Relaxed structures: NiAgCu2

Films of NiAgCu2 with (110) faces were cut to different thicknesses. Each has the bulk's composition, and bare surfaces. The in-plane lattice was held at the bulk's, and all atoms relaxed.

NiAgCu2 (P4mm), relaxed in r2SCAN (VASP):
{"group": "P4mm", "cell": {"a": 2.745, "c": 6.714}, "sites": [["Ag", "1a", 0, 0, 0.9959], ["Cu", "1a", 0, 0, 0.5049], ["Cu", "1b", 0.5, 0.5, 0.2777], ["Ni", "1b", 0.5, 0.5, 0.7215]]}

The (110) surface of NiAgCu2 (P4mm), 3.8 Å film, relaxed in r2SCAN (VASP):
8
Lattice="6.7154 0 0 0 3.8814 0 0 0 14.8994" pbc="T T F"
Ag 0.005 1.941 6.385
Cu 3.349 1.941 6.386
Cu 4.831 0 6.614
Ni 1.889 0 6.693
Ni 1.889 1.941 8.206
Cu 4.831 1.941 8.285
Ag 0.005 0 8.514
Cu 3.349 0 8.514

The (110) surface of NiAgCu2 (P4mm), 3.8 Å film, relaxed in PBEsol (VASP):
8
Lattice="6.8443 0 0 0 3.8095 0 0 0 14.8994" pbc="T T F"
Ag 0.007 1.905 6.392
Cu 3.412 1.905 6.477
Cu 4.985 0 6.611
Ni 1.862 0 6.687
Ni 1.862 1.905 8.213
Cu 4.985 1.905 8.288
Cu 3.412 0 8.423
Ag 0.007 0 8.507

The (110) surface of NiAgCu2 (P4mm), 5.7 Å film, relaxed in r2SCAN (VASP):
12
Lattice="6.7154 0 0 0 3.8814 0 0 0 16.7988" pbc="T T F"
Ag 0.051 1.941 6.328
Cu 4.837 0 6.49
Ni 1.876 0 6.616
Cu 3.308 1.941 6.571
Cu 3.386 0 8.399
Ag 6.688 0 8.399
Ni 1.777 1.941 8.399
Cu 4.939 1.941 8.399
Ni 1.876 0 10.183
Cu 3.308 1.941 10.228
Cu 4.837 0 10.309
Ag 0.051 1.941 10.471

The (110) surface of NiAgCu2 (P4mm), 5.7 Å film, relaxed in PBEsol (VASP):
12
Lattice="6.8443 0 0 0 3.8095 0 0 0 16.7988" pbc="T T F"
Ag 0.048 1.905 6.358
Cu 4.958 0 6.53
Cu 3.377 1.905 6.613
Ni 1.882 0 6.663
Cu 3.453 0 8.399
Ag 6.815 0 8.399
Ni 1.793 1.905 8.399
Cu 5.053 1.905 8.399
Ni 1.882 0 10.136
Cu 3.377 1.905 10.186
Cu 4.958 0 10.269
Ag 0.048 1.905 10.441

The (110) surface of NiAgCu2 (P4mm), 7.6 Å film, relaxed in r2SCAN (VASP):
16
Lattice="6.7154 0 0 0 3.8814 0 0 0 18.6982" pbc="T T F"
Ag 0.063 1.941 6.289
Cu 4.79 0 6.527
Cu 3.303 1.941 6.515
Ni 1.919 0 6.638
Ag 6.708 0 8.342
Cu 4.919 1.941 8.308
Ni 1.801 1.941 8.351
Cu 3.358 0 8.489
Cu 3.358 1.941 10.209
Ni 1.801 0 10.347
Cu 4.919 0 10.39
Ag 6.708 1.941 10.356
Ni 1.919 1.941 12.06
Cu 3.303 0 12.183
Cu 4.79 1.941 12.171
Ag 0.063 0 12.409

The (110) surface of NiAgCu2 (P4mm), 7.6 Å film, relaxed in PBEsol (VASP):
16
Lattice="6.8443 0 0 0 3.8095 0 0 0 18.6982" pbc="T T F"
Ag 0.053 1.905 6.338
Cu 4.918 0 6.571
Cu 3.375 1.905 6.596
Ni 1.922 0 6.69
Cu 5.037 1.905 8.345
Ag 6.837 0 8.355
Ni 1.813 1.905 8.382
Cu 3.422 0 8.489
Cu 3.422 1.905 10.209
Ni 1.813 0 10.316
Ag 6.837 1.905 10.344
Cu 5.037 0 10.353
Ni 1.922 1.905 12.009
Cu 3.375 0 12.102
Cu 4.918 1.905 12.128
Ag 0.053 0 12.36
